Crystal record: AlSiO3 (P-31m)

This crystal was modelled from InGeO3 (P-31m) by replacing Ge by Si, then replacing In by Al.

We optimised the atoms and lattice with plane-wave HSE06 in our DFT code, keeping the symmetry. We then ran r2SCAN+D3(BJ) (GPAW) on the result. For comparison we relaxed it with r2SCAN (our DFT code) and the machine-learned potential SevenNet-0.

Computing times, on virtual CPUs of a shared AMD EPYC server
Method | k-points | One run
HSE06 (our DFT code) | 7×7×6 | 63 s on 2 CPUs
HSE06 (VASP) | 3×3×3 | not given
r2SCAN (our DFT code) | 7×7×6 | 29 s on 1 CPU
r2SCAN+D3(BJ) (GPAW) | 7×7×6 | not given
MS-PBEl (VASP) | 7×7×6 | not given
HSE06+BSE (VASP) | 9×9×7 | not given
SevenNet-0 | n/a | under 1 s on 1 CPU
One run is the wall time to compute the 10-atom cell from scratch, at fixed geometry with those k-points, plus any analysis of its bands, orbitals and charges, which differs between methods. Semilocal runs correct the energies, forces and stresses of HSE06 (VASP) for a coarse k-mesh, and a single run's time leaves them out. The time of a method with +BSE in its name includes its semilocal bands and screening, but not the run whose gap it borrows.

Property | Method and value
Band gap (eV) | HSE06 gives 6.82, r2SCAN gives 5.89, r2SCAN+D3(BJ) gives 5.91
Formation energy (eV/atom) | HSE06 gives −2.814, r2SCAN gives −2.938, SevenNet-0 gives −2.642
Volume per atom (Å³) | HSE06 gives 10.73, r2SCAN gives 10.74, SevenNet-0 gives 11.32
Bulk modulus (GPa) | SevenNet-0 gives 139
Harmonic-mean hole mass (m_e) | r2SCAN gives 0.85
Shear modulus (GPa) | SevenNet-0 gives 69
Debye temperature from elasticity (K) | SevenNet-0 gives 706
Highest TO phonon at Γ (cm⁻¹) | SevenNet-0 gives 824

In HSE06 the gap is indirect. PBEsol in our DFT code disagrees on the shear modulus, giving 89 GPa. Excitons were added by the Bethe-Salpeter equation (HSE06+BSE, in VASP), on r2SCAN bands moved rigidly to the gap of HSE06. In tests, such excitons' binding energies lay 10 to 90% above those of published calculations. The ions are held still. In a polar crystal their screening weakens the real binding, at times severalfold if it is well under 1 eV. The equation's k-mesh and limited bands can put its refractive index 5% off, or 10% near the absorption edge. HSE06's gap is often 1 to 3 eV too narrow in a wide-gap crystal, and about 1 eV in a thin film, which puts the excitons too low by as much, and an index up to 15% too high. In HSE06+BSE, the lowest direct exciton's binding energy is 1.50 eV, the lowest bright exciton's energy is 5.70 eV and the mean refractive index at 589 nm is 1.75. The binding energy counts from the smallest direct gap, and that exciton is bright. The cohesive energies that follow leave out zero-point motion and spin-orbit coupling. Auxiliary-field quantum Monte Carlo (AFQMC, in our DFT code with VASP) gives a cohesive energy of 6.31 ± 0.07 eV/atom at the HSE06 geometry, while PBEsol gives 6.54, r2SCAN gives 6.28, Hartree-Fock gives 4.41 and the RPA on Hartree-Fock's orbitals gives 5.95.

At 0 K, PBEsol in our DFT code finds no imaginary vibration at the zone centre.

The crystal is trigonal (P-31m). Its primitive cell in extended XYZ format, in Å:
10
Lattice="4.7081 0 0 -2.354 4.0773 0 0 0 5.5897" pbc="T T T"
O 1.553 0 1.044
O 3.155 0 4.545
O -0.776 1.345 1.044
O -1.578 2.733 4.545
O 1.578 2.733 1.044
O 0.776 1.345 4.545
Si 0 0 1.629
Si 0 0 3.961
Al 0 2.718 0
Al 2.354 1.359 0

Al has 6 O at 1.89 Å; Si has 3 O at 1.66 Å.